Relaxed structures: InSe

Biaxial strain was applied to InSe in the (100) plane. Positive strain is tensile. The atoms and the rest of the lattice relaxed, so that the only stress is the imposed one.

InSe (C2/m), relaxed in optB88-vdW (VASP) (doubtful: it relaxed to a cell whose proportions differ from the given one's by over 8%):
{"group": "C2/m", "cell": {"a": 11.92, "b": 4.177, "c": 4.708, "beta": 110.36}, "sites": [["In", "4i", 0.1139, 0, 0.4689], ["Se", "4i", 0.1558, 0.5, 0.144]]}

InSe (C2/m), -1.5% biaxial strain in the (100) plane, relaxed in optB88-vdW (VASP) (doubtful: it relaxed to a cell whose proportions differ from the given one's by over 8%):
{"group": "C2/m", "cell": {"a": 12.018, "b": 4.115, "c": 4.634, "beta": 110.67}, "sites": [["In", "4i", 0.1144, 0, 0.4774], ["Se", "4i", 0.1545, 0.5, 0.139]]}

InSe (C2/m), -1.5% biaxial strain in the (100) plane, relaxed in r2SCAN+rVV10 (our DFT code) (doubtful: it relaxed to a cell whose proportions differ from the given one's by over 8%):
{"group": "C2/m", "cell": {"a": 11.846, "b": 4.045, "c": 4.64, "beta": 110.67}, "sites": [["In", "4i", 0.1135, 0, 0.4717], ["Se", "4i", 0.1564, 0.5, 0.1444]]}

InSe (C2/m), -0.75% biaxial strain in the (100) plane, relaxed in HSE06+D3 (VASP):
{"group": "C2/m", "cell": {"a": 11.562, "b": 4.043, "c": 5.072, "beta": 109.85}, "sites": [["In", "4i", 0.1116, 0, 0.4515], ["Se", "4i", 0.162, 0.5, 0.1673]]}

InSe (C2/m), -0.75% biaxial strain in the (100) plane, relaxed in rVV10 (our DFT code) (doubtful: it relaxed to a cell whose proportions differ from the given one's by over 8%):
{"group": "C2/m", "cell": {"a": 12.036, "b": 4.18, "c": 4.689, "beta": 110.47}, "sites": [["In", "4i", 0.1142, 0, 0.4724], ["Se", "4i", 0.155, 0.5, 0.1408]]}

InSe (C2/m), -0.75% biaxial strain in the (100) plane, relaxed in r2SCAN+D3(BJ) (our DFT code) (doubtful: it relaxed to a cell whose proportions differ from the given one's by over 8%):
{"group": "C2/m", "cell": {"a": 11.762, "b": 4.072, "c": 4.726, "beta": 110.44}, "sites": [["In", "4i", 0.1129, 0, 0.4648], ["Se", "4i", 0.1576, 0.5, 0.1497]]}

InSe (C2/m), -0.75% biaxial strain in the (100) plane, relaxed in optB88-vdW (VASP) (doubtful: it relaxed to a cell whose proportions differ from the given one's by over 8%):
{"group": "C2/m", "cell": {"a": 11.968, "b": 4.147, "c": 4.669, "beta": 110.52}, "sites": [["In", "4i", 0.1141, 0, 0.4726], ["Se", "4i", 0.1552, 0.5, 0.1412]]}

InSe (C2/m), -0.75% biaxial strain in the (100) plane, relaxed in r2SCAN+rVV10 (our DFT code) (doubtful: it relaxed to a cell whose proportions differ from the given one's by over 8%):
{"group": "C2/m", "cell": {"a": 11.799, "b": 4.076, "c": 4.675, "beta": 110.54}, "sites": [["In", "4i", 0.1133, 0, 0.4678], ["Se", "4i", 0.1569, 0.5, 0.1469]]}

InSe (C2/m), +0.75% biaxial strain in the (100) plane, relaxed in HSE06+D3 (VASP):
{"group": "C2/m", "cell": {"a": 11.488, "b": 4.104, "c": 5.15, "beta": 109.34}, "sites": [["In", "4i", 0.1118, 0, 0.4494], ["Se", "4i", 0.1627, 0.5, 0.1741]]}

InSe (C2/m), +0.75% biaxial strain in the (100) plane, relaxed in rVV10 (our DFT code) (doubtful: it relaxed to a cell whose proportions differ from the given one's by over 8%):
{"group": "C2/m", "cell": {"a": 11.937, "b": 4.243, "c": 4.759, "beta": 110.15}, "sites": [["In", "4i", 0.1138, 0, 0.4646], ["Se", "4i", 0.1563, 0.5, 0.1456]]}

InSe (C2/m), +0.75% biaxial strain in the (100) plane, relaxed in r2SCAN+D3(BJ) (our DFT code) (doubtful: it relaxed to a cell whose proportions differ from the given one's by over 8%):
{"group": "C2/m", "cell": {"a": 11.676, "b": 4.134, "c": 4.797, "beta": 110.07}, "sites": [["In", "4i", 0.1127, 0, 0.4593], ["Se", "4i", 0.1587, 0.5, 0.1553]]}

InSe (C2/m), +0.75% biaxial strain in the (100) plane, relaxed in optB88-vdW (VASP) (doubtful: it relaxed to a cell whose proportions differ from the given one's by over 8%):
{"group": "C2/m", "cell": {"a": 11.874, "b": 4.209, "c": 4.739, "beta": 110.17}, "sites": [["In", "4i", 0.1137, 0, 0.465], ["Se", "4i", 0.1565, 0.5, 0.1463]]}

InSe (C2/m), +0.75% biaxial strain in the (100) plane, relaxed in r2SCAN+rVV10 (our DFT code) (doubtful: it relaxed to a cell whose proportions differ from the given one's by over 8%):
{"group": "C2/m", "cell": {"a": 11.708, "b": 4.138, "c": 4.745, "beta": 110.17}, "sites": [["In", "4i", 0.113, 0, 0.4614], ["Se", "4i", 0.158, 0.5, 0.1522]]}

InSe (C2/m), +1.5% biaxial strain in the (100) plane, relaxed in HSE06+D3 (VASP):
{"group": "C2/m", "cell": {"a": 11.455, "b": 4.134, "c": 5.19, "beta": 109.06}, "sites": [["In", "4i", 0.112, 0, 0.4486], ["Se", "4i", 0.1631, 0.5, 0.1774]]}

InSe (C2/m), +1.5% biaxial strain in the (100) plane, relaxed in rVV10 (our DFT code) (doubtful: it relaxed to a cell whose proportions differ from the given one's by over 8%):
{"group": "C2/m", "cell": {"a": 11.89, "b": 4.275, "c": 4.795, "beta": 109.98}, "sites": [["In", "4i", 0.1137, 0, 0.4614], ["Se", "4i", 0.1568, 0.5, 0.1482]]}

InSe (C2/m), +1.5% biaxial strain in the (100) plane, relaxed in r2SCAN+D3(BJ) (our DFT code) (doubtful: it relaxed to a cell whose proportions differ from the given one's by over 8%):
{"group": "C2/m", "cell": {"a": 11.634, "b": 4.164, "c": 4.833, "beta": 109.84}, "sites": [["In", "4i", 0.1127, 0, 0.457], ["Se", "4i", 0.1592, 0.5, 0.1583]]}

InSe (C2/m), +1.5% biaxial strain in the (100) plane, relaxed in optB88-vdW (VASP) (doubtful: it relaxed to a cell whose proportions differ from the given one's by over 8%):
{"group": "C2/m", "cell": {"a": 11.83, "b": 4.241, "c": 4.774, "beta": 109.97}, "sites": [["In", "4i", 0.1137, 0, 0.4623], ["Se", "4i", 0.157, 0.5, 0.1491]]}

InSe (C2/m), +1.5% biaxial strain in the (100) plane, relaxed in r2SCAN+rVV10 (our DFT code) (doubtful: it relaxed to a cell whose proportions differ from the given one's by over 8%):
{"group": "C2/m", "cell": {"a": 11.666, "b": 4.169, "c": 4.781, "beta": 109.98}, "sites": [["In", "4i", 0.1129, 0, 0.4588], ["Se", "4i", 0.1585, 0.5, 0.155]]}

InSe (C2/m), +1.5% biaxial strain in the (100) plane, other dimensions held, relaxed in HSE06+D3 (VASP):
{"group": "C2/m", "cell": {"a": 11.547, "b": 4.134, "c": 5.188, "beta": 109.93}, "sites": [["In", "4i", 0.1116, 0, 0.4497], ["Se", "4i", 0.1616, 0.5, 0.1773]]}

InSe (C2/m), +1.5% biaxial strain in the (100) plane, other dimensions held, relaxed in rVV10 (our DFT code) (doubtful: it relaxed to a cell whose proportions differ from the given one's by over 8%):
{"group": "C2/m", "cell": {"a": 12.008, "b": 4.275, "c": 4.795, "beta": 110.61}, "sites": [["In", "4i", 0.1137, 0, 0.4642], ["Se", "4i", 0.1559, 0.5, 0.1486]]}

InSe (C2/m), +1.5% biaxial strain in the (100) plane, other dimensions held, relaxed in r2SCAN+D3(BJ) (our DFT code) (doubtful: it relaxed to a cell whose proportions differ from the given one's by over 8%):
{"group": "C2/m", "cell": {"a": 11.74, "b": 4.164, "c": 4.833, "beta": 110.54}, "sites": [["In", "4i", 0.1126, 0, 0.4586], ["Se", "4i", 0.1582, 0.5, 0.1584]]}

InSe (C2/m), +1.5% biaxial strain in the (100) plane, other dimensions held, relaxed in optB88-vdW (VASP) (doubtful: it relaxed to a cell whose proportions differ from the given one's by over 8%):
{"group": "C2/m", "cell": {"a": 11.943, "b": 4.241, "c": 4.775, "beta": 110.65}, "sites": [["In", "4i", 0.1136, 0, 0.4641], ["Se", "4i", 0.1561, 0.5, 0.149]]}

InSe (C2/m), +1.5% biaxial strain in the (100) plane, other dimensions held, relaxed in r2SCAN+rVV10 (our DFT code) (doubtful: it relaxed to a cell whose proportions differ from the given one's by over 8%):
{"group": "C2/m", "cell": {"a": 11.774, "b": 4.169, "c": 4.781, "beta": 110.64}, "sites": [["In", "4i", 0.1128, 0, 0.4607], ["Se", "4i", 0.1577, 0.5, 0.1552]]}
